Trigonal TiMoN2 from first principles

TiMoN2 was modelled from VMoN2 (Cm; itself made from MoN by substitution) by replacing V by Ti.

Method
Structure relaxed by PBE in the program VASP. Relaxed separately: the machine-learned potential MACE-MPA-0.

Computing times, on virtual CPUs of a shared server
Method | k-points | One run
PBE (VASP) | 6×6×5 | 3.3 min on 2 CPUs
r2SCAN (VASP) | 6×6×5 | 3.9 min on 4 CPUs
MACE-MPA-0 | n/a | under 1 s on 1 CPU
One run is the wall time to compute the 16-atom cell from scratch, at fixed geometry with those k-points, plus any analysis of its bands, orbitals and charges, which differs between methods.

The density of states is a broadened average over interpolated bands, and can be 20% or more from the value at the Fermi level itself.

Structure
data_TiMoN2
_symmetry_space_group_name_H-M 'P-3m1'
_symmetry_Int_Tables_number 164
_cell_length_a 5.725
_cell_length_b 5.725
_cell_length_c 5.582
_cell_angle_alpha 90
_cell_angle_beta 90
_cell_angle_gamma 120
loop_
_atom_site_label
_atom_site_fract_x
_atom_site_fract_y
_atom_site_fract_z
N1 0.1675 0.3351 0.2462
N2 0.6667 0.3333 0.2414
Ti1 0 0.5 0
Ti2 0 0 0.5
Mo1 0 0.5 0.5
Mo2 0 0 0

Stability
At 0 K, MACE-MPA-0 finds no imaginary vibration at the zone centre.

Properties
Property | PBE | MACE-MPA-0
Formation energy (eV/atom) | −0.992 | −0.962
Volume per atom (Å³) | 9.90 | 9.87
Bulk modulus (GPa) | n/a | 341
Density of states within 0.4 eV of E_F (states/eV per atom) | 0.40 | n/a

It has no band gap in PBE, and the states at the Fermi level are mainly Mo d and Ti d.